Relaxed structures: Mg2BiSb3O12

One point defect at a time was put into Mg2BiSb3O12: O vacancy (site 2 of 6); Mg vacancy (site 1 of 2); Bi-on-Mg antisite (site 1 of 2). The perfect cell has 36 atoms. Its lattice was held, and the atoms relaxed.

Mg2BiSb3O12 (Cmm2), relaxed in r2SCAN+D3(BJ)-ATM:
{"group": "Cmm2", "cell": {"a": 6.629, "b": 6.657, "c": 9.381}, "sites": [["Bi", "2b", 0, 0.5, 0.6669], ["Mg", "2a", 0, 0, 0.4968], ["Mg", "2b", 0, 0.5, 0.0029], ["O", "4d", 0.194, 0.5, 0.4894], ["O", "4d", 0.1988, 0.5, 0.1708], ["O", "4d", 0.2022, 0.5, 0.8379], ["O", "4e", 0, 0.1876, 0.6733], ["O", "4e", 0, 0.1896, 0.003], ["O", "4e", 0, 0.1989, 0.3253], ["Sb", "2a", 0, 0, 0.1683], ["Sb", "2a", 0, 0, 0.8381], ["Sb", "2b", 0, 0.5, 0.3276]]}

A neutral O vacancy (site 2 of 6) in Mg2BiSb3O12 (Cmm2), 36-atom cell, relaxed in r2SCAN:
35
Lattice="-4.6992 4.6992 0 -4.7192 -4.7192 0 0.01 4.7092 9.3967" pbc="T T T"
O -6.191 -1.492 0.034
Mg -4.725 -0.026 0.028
Mg -9.347 0.052 0.008
O -3.255 1.444 0.035
O -7.87 1.529 0.113
O -3.812 -0.938 1.597
O -5.638 0.888 1.597
O -0.949 0.911 1.603
Sb -2.357 2.342 1.588
Sb -6.878 2.521 1.638
O -3.788 3.75 1.603
O -6.146 -1.447 3.072
Sb -4.719 -0.02 3.052
O -7.974 1.424 3.101
O -3.291 1.408 3.05
Sb -4.611 4.788 3.066
O -3.766 -0.91 4.571
O -5.609 0.933 4.571
O -3.862 3.728 4.58
O -5.671 5.537 4.58
Mg -7.172 2.226 4.749
Mg -2.368 2.331 4.668
Bi -4.705 -0.005 6.255
O -3.23 1.469 6.333
O -6.222 3.177 6.305
O -1.462 3.237 6.303
Bi -4.755 4.644 6.277
O -3.275 6.123 6.365
O -5.632 0.977 7.86
Sb -7.08 2.319 7.887
Sb -2.339 2.36 7.894
O -3.78 3.723 7.866
O -8.422 3.767 7.86
O -5.676 5.618 7.866
O -1.38 3.319 9.312

A neutral O vacancy (site 2 of 6) in Mg2BiSb3O12 (Cmm2), 36-atom cell, relaxed in PBEsol:
35
Lattice="-4.7106 4.7106 0 -4.73 -4.73 0 0.0097 4.7203 9.4409" pbc="T T T"
O -6.205 -1.494 0.041
Mg -4.737 -0.027 0.028
Mg -9.368 0.053 0.009
O -3.268 1.443 0.037
O -7.89 1.531 0.112
O -3.824 -0.938 1.6
O -5.648 0.887 1.6
O -0.959 0.892 1.612
Sb -2.367 2.344 1.597
Sb -6.891 2.531 1.625
O -3.819 3.752 1.612
O -6.166 -1.455 3.092
Sb -4.731 -0.02 3.069
O -7.974 1.447 3.12
O -3.297 1.414 3.075
Sb -4.602 4.819 3.09
O -3.771 -0.913 4.591
O -5.624 0.94 4.591
O -3.873 3.732 4.6
O -5.689 5.548 4.6
Mg -2.373 2.337 4.687
Mg -7.186 2.235 4.78
Bi -4.716 -0.005 6.283
O -6.241 3.18 6.331
O -1.469 3.241 6.322
Bi -4.768 4.653 6.307
O -3.234 1.477 6.352
O -3.281 6.14 6.394
O -5.638 0.98 7.903
Sb -7.096 2.325 7.927
Sb -2.346 2.364 7.924
O -3.796 3.731 7.909
O -8.441 3.783 7.903
O -5.69 5.625 7.909
O -1.379 3.332 9.343

A neutral O vacancy (site 2 of 6) in Mg2BiSb3O12 (Cmm2), 36-atom cell, relaxed in r2SCAN+D3(BJ)-ATM:
35
Lattice="-4.6878 4.6878 0 -4.7072 -4.7072 0 0.0097 4.6975 9.3815" pbc="T T T"
O -6.173 -1.486 0.033
Mg -4.713 -0.025 0.027
Mg -9.322 0.054 0.008
O -3.249 1.439 0.033
O -7.852 1.524 0.116
O -3.8 -0.936 1.594
O -5.623 0.888 1.594
O -0.947 0.91 1.596
Sb -2.351 2.337 1.584
Sb -6.861 2.515 1.64
O -3.777 3.74 1.596
Sb -4.707 -0.019 3.049
O -3.283 1.405 3.047
O -6.13 -1.442 3.068
O -7.958 1.417 3.094
Sb -4.609 4.767 3.059
O -3.755 -0.908 4.564
O -5.596 0.933 4.564
O -3.851 3.717 4.573
O -5.659 5.525 4.573
Mg -7.155 2.22 4.738
Mg -2.362 2.326 4.661
Bi -4.692 -0.004 6.245
O -3.221 1.466 6.323
O -6.207 3.169 6.292
O -1.458 3.23 6.293
Bi -4.743 4.632 6.265
O -3.267 6.108 6.353
O -5.617 0.974 7.848
O -8.401 3.759 7.848
Sb -7.062 2.314 7.873
Sb -2.334 2.354 7.885
O -3.771 3.715 7.854
O -5.661 5.605 7.854
O -1.376 3.312 9.303

A neutral Mg vacancy (site 1 of 2) in Mg2BiSb3O12 (Cmm2), 36-atom cell, spin-polarized, relaxed in r2SCAN:
35
Lattice="-4.6992 4.6992 0 -4.7192 -4.7192 0 0.01 4.7092 9.3967" pbc="T T T"
O -6.171 -1.472 0.029
Mg -4.709 -0.01 0.027
O -7.884 1.514 0.027
O -3.248 1.452 0.029
O -6.233 3.165 0.027
O -3.775 -0.944 1.636
O -5.644 0.924 1.636
O -0.964 0.964 1.63
Sb -7.059 2.34 1.646
Sb -2.35 2.35 1.576
O -3.735 3.735 1.63
Sb -4.699 4.699 3.019
O -6.123 -1.424 3.063
Sb -4.709 -0.01 3.122
O -8 1.399 3.073
O -3.296 1.404 3.063
O -6.118 3.281 3.073
O -3.801 -0.918 4.629
O -5.618 0.898 4.629
Mg -2.35 2.35 4.644
O -3.791 3.791 4.566
O -5.608 5.608 4.566
Mg -7.059 2.34 4.696
Bi -4.699 4.699 6.23
Bi -4.709 -0.01 6.348
O -3.235 1.464 6.294
O -6.165 3.234 6.312
O -1.464 3.235 6.294
O -3.234 6.165 6.312
Sb -2.35 2.35 7.795
O -3.747 3.747 7.848
O -5.651 5.651 7.848
O -5.684 0.964 7.873
Sb -7.059 2.34 7.863
O -8.434 3.715 7.873

A neutral Mg vacancy (site 1 of 2) in Mg2BiSb3O12 (Cmm2), 36-atom cell, spin-polarized, relaxed in PBEsol (doubtful):
35
Lattice="-4.7106 4.7106 0 -4.73 -4.73 0 0.0097 4.7203 9.4409" pbc="T T T"
O -6.182 -1.471 0.029
Mg -4.72 -0.01 0.026
O -7.929 1.492 0.025
O -3.259 1.452 0.029
O -6.222 3.199 0.025
O -3.789 -0.941 1.634
O -5.651 0.921 1.634
O -0.961 0.961 1.62
Sb -7.076 2.346 1.622
Sb -2.355 2.355 1.581
O -3.75 3.75 1.62
Sb -4.711 4.711 3.025
O -6.141 -1.43 3.088
Sb -4.72 -0.01 3.138
O -8.012 1.409 3.084
O -3.3 1.411 3.088
O -6.139 3.282 3.084
O -3.799 3.799 4.586
O -5.623 5.623 4.586
O -3.808 -0.922 4.653
O -5.633 0.903 4.653
Mg -7.076 2.346 4.707
Mg -2.355 2.355 4.674
O -3.238 1.472 6.331
O -6.185 3.237 6.335
O -1.472 3.238 6.331
Bi -4.711 4.711 6.259
O -3.237 6.185 6.335
Bi -4.72 -0.01 6.38
O -5.691 0.961 7.927
Sb -7.076 2.346 7.907
Sb -2.355 2.355 7.861
O -8.46 3.73 7.927
O -3.762 3.762 7.892
O -5.659 5.659 7.892

A neutral Mg vacancy (site 1 of 2) in Mg2BiSb3O12 (Cmm2), 36-atom cell, spin-polarized, relaxed in r2SCAN+D3(BJ)-ATM:
35
Lattice="-4.6878 4.6878 0 -4.7072 -4.7072 0 0.0097 4.6975 9.3815" pbc="T T T"
O -6.153 -1.466 0.029
Mg -4.697 -0.01 0.027
O -3.242 1.446 0.029
O -7.869 1.507 0.026
O -6.214 3.161 0.026
O -3.766 -0.942 1.632
O -5.629 0.922 1.632
O -0.961 0.961 1.621
Sb -7.041 2.334 1.641
Sb -2.344 2.344 1.574
O -3.727 3.727 1.621
Sb -4.688 4.688 3.012
O -6.108 -1.42 3.06
Sb -4.697 -0.01 3.118
O -7.98 1.396 3.07
O -3.287 1.401 3.06
O -6.103 3.273 3.07
O -3.79 -0.917 4.623
O -5.605 0.898 4.623
Mg -2.344 2.344 4.636
O -3.78 3.78 4.558
O -5.595 5.595 4.558
Mg -7.041 2.334 4.688
Bi -4.688 4.688 6.219
Bi -4.697 -0.01 6.339
O -3.227 1.46 6.283
O -6.15 3.225 6.301
O -1.46 3.227 6.283
O -3.225 6.15 6.301
Sb -2.344 2.344 7.784
O -3.739 3.739 7.836
O -5.637 5.637 7.836
O -5.668 0.961 7.866
Sb -7.041 2.334 7.851
O -8.415 3.708 7.866
